Cd2Br3Cl (Fmm2)

This crystal was built from CdCl2 (R-3m) by relaxing it anew from a structure of space group P-4m2, then replacing 75% of the Cl by Br in an ordered pattern.

Method
PBE+D3(BJ): plane-wave DFT (Quantum ESPRESSO), gave the structure
SevenNet-l3i5+D3(BJ): machine-learned potential, relaxed for itself

Computing times, on virtual CPUs of a shared server
Method | k-points | One run
PBE+D3(BJ) (Quantum ESPRESSO) | 5×5×5 | 2.7 min on 4 CPUs
SevenNet-l3i5+D3(BJ) | n/a | under 1 s on 1 CPU
One run is the wall time to compute the 6-atom cell from scratch, at fixed geometry with those k-points, plus any analysis of its bands, orbitals and charges, which differs between methods.

The formation energy's elemental references include the Br2 molecule.

Properties
Property | Method and value
Band gap (eV) | PBE+D3(BJ) gives 2.45
Formation energy (eV/atom) | PBE+D3(BJ) gives −1.044, SevenNet-l3i5+D3(BJ) gives −1.025
Volume per atom (Å³) | PBE+D3(BJ) gives 32.25, SevenNet-l3i5+D3(BJ) gives 32.37

In PBE+D3(BJ) the gap is direct in this ordered cell; the valence edge is mainly Br p.

Stability
At 0 K, SevenNet-l3i5+D3(BJ) finds almost no stiffness against one strain.

Structure
data_Cd2Br3Cl
_symmetry_space_group_name_H-M 'Fmm2'
_symmetry_Int_Tables_number 42
_cell_length_a 8.13
_cell_length_b 8.25
_cell_length_c 11.54
_cell_angle_alpha 90
_cell_angle_beta 90
_cell_angle_gamma 90
loop_
_atom_site_label
_atom_site_fract_x
_atom_site_fract_y
_atom_site_fract_z
Br1 0.25 0.25 0.3613
Br2 0 0 0.6434
Cl1 0 0 0.1305
Cd1 0.2482 0 0.0017

Cd has 3 Br at 2.62 and 1 Cl at 2.51 Å.